Relaxed structures: Si2GeSn

The amount of Bi in Si2GeSn was varied, by putting it in place of one Sn atom in cells of 36 and 16 atoms. In each cell the atoms and the lattice relaxed.

Bi substituting for Sn in Si2GeSn (P3m1), 11.1% Bi, relaxed in PBEsol (VASP):
{"group": "R3m", "cell": {"a": 12.211, "c": 20.234}, "sites": [["Bi", "3a", 0, 0, 0.0349], ["Ge", "3a", 0, 0, 0.2372], ["Ge", "3a", 0, 0, 0.5704], ["Ge", "3a", 0, 0, 0.8972], ["Ge", "18c", 0.0003, 0.3334, 0.2371], ["Si", "9b", 0.218, 0.436, 0.7519], ["Si", "9b", 0.2209, 0.4418, 0.5327], ["Si", "9b", 0.2218, 0.1109, 0.4171], ["Si", "9b", 0.2219, 0.4438, 0.868], ["Si", "9b", 0.2221, 0.111, 0.5338], ["Si", "9b", 0.2221, 0.111, 0.7494], ["Sn", "3a", 0, 0, 0.3687], ["Sn", "3a", 0, 0, 0.7015], ["Sn", "18c", 0.0001, 0.3318, 0.3681]]}

Bi substituting for Sn in Si2GeSn (P3m1), 25% Bi, relaxed in PBEsol (VASP):
16
Lattice="-4.0811 0.0028 -6.7659 4.0811 0.0028 -6.7659 4.0811 -7.0742 0.003" pbc="T T T"
Bi 4.081 -4.721 -10.553
Sn 2.026 -1.188 -10.579
Si 0 -2.344 -9.567
Si 1.948 -5.94 -9.544
Si 2.045 -5.909 -7.198
Si 6.117 -5.909 -7.198
Si 0 -2.333 -7.207
Si 4.081 -2.345 -7.195
Ge 0 -4.709 -6.582
Ge 4.081 -4.709 -6.485
Ge -2.043 -1.18 -6.467
Ge 2.043 -1.18 -6.467
Sn 4.081 -4.679 -3.818
Sn 2.055 -1.191 -3.813
Si 2.133 -5.943 -2.778
Si 0 -2.27 -2.777
